Crystal record: GdB3O6 (C2/c)

The starting structure is Materials Project mp-11711.

VASP relaxed the atoms and the lattice in PBE+U, with PBE PAW potentials (B, O, Gd), a 520 eV cutoff, Gaussian smearing of 0.05 eV, U = 6 eV on Gd f and 4×4×5 k-points along the computed cell's own vectors. The spins are collinear and spin–orbit coupling is left out, so no moment has an orbital part. An atom's moment is the part within a sphere round it, so the atoms' moments needn't add up to the cell's. In a test, a search of spin orders like the one below ended with antiparallel spins for three in four known antiferromagnets, and with parallel ones for seven in eight ferromagnets.

Computing times, on virtual CPUs of a shared Intel Xeon server
Method | k-points | Work | Runs | Total CPU time
PBE+U (VASP) | 4×4×5 | 1 cell of 20 atoms, relaxed | 7 | 3.6 h
A total includes any relaxation, mostly from another method's geometry, and further runs for band edges, spin states, other properties or references, whose cells and meshes can differ.

The PBE+U formation energy is against the pure elements, each relaxed by the same method. It includes the fitted corrections of Wang et al. (2021) that the Materials Project uses: −0.687 eV for each O. In a test on known compounds, such values lay typically 0.05 eV per atom from measured enthalpies, and over 0.18 in one case of ten. It doesn't show whether the crystal is stable against other compounds.

The crystal is monoclinic, C2/c (No. 15), with a = 9.845 Å, b = 8.180 Å, c = 6.307 Å, β = 126.9°. These and the sites are of the conventional cell, and the computed one has 20 atoms.

Element | Site | Position | Spin moment in PBE+U (μB)
B | 8f | 0.2299, 0.4347, 0.0927 | 0.00
B | 4e | 0, 0.2259, 3/4 | 0.00
O | 8f | 0.1026, 0.1181, 0.7051 | −0.01
O | 8f | 0.3992, 0.1804, 0.0042 | 0.00
O | 8f | 0.2093, 0.5908, 0.0147 | −0.01
Gd | 4e | 0, 0.2109, 1/4 | 6.84

Net spin moment of the 20-atom cell: PBE+U gives 14.00 μB
Formation energy: PBE+U gives −3.156 eV/atom
Volume: PBE+U gives 10.15 Å³ per atom

In PBE+U the state given has parallel spins, and a gap at the computed k-points. Its spins started with sizes of 7 μB on Gd. The crystal was first relaxed from a start with parallel spins, and one other pattern of signs was then tried at that geometry. The first state is the one given. The other had antiparallel spins that cancel, and lay within 1 meV per atom of Gd of it, above or below. So small a difference leaves the true order open. The relaxation kept the symmetry of the atoms and their starting spins. Any distortions of under 0.02 Å were then averaged out.